Relaxed structures: ZrTiSe4

One point defect at a time was put into ZrTiSe4: Zr-on-Ti antisite; Se interstitial. The perfect cell has 24 atoms. Its lattice was held, and the atoms relaxed.

A neutral Se interstitial in ZrTiSe4 (P2/m), 24-atom cell, relaxed in PBE+D3(BJ) (VASP):
{"group": "C2/m", "cell": {"a": 11.855, "b": 14.453, "c": 8.62, "beta": 133.38}, "sites": [["Se", "2d", 0, 0.5, 0.5], ["Se", "4i", 0.1875, 0, 0.1119], ["Se", "4i", 0.209, 0.5, 0.1713], ["Se", "8j", 0.0082, 0.3589, 0.2975], ["Se", "8j", 0.0376, 0.1192, 0.3321], ["Se", "8j", 0.2101, 0.2505, 0.157], ["Ti", "4g", 0, 0.1291, 0], ["Ti", "4g", 0, 0.3768, 0], ["Zr", "4f", 0.25, 0.25, 0.5], ["Zr", "4i", 0.2297, 0.5, 0.5016]]}
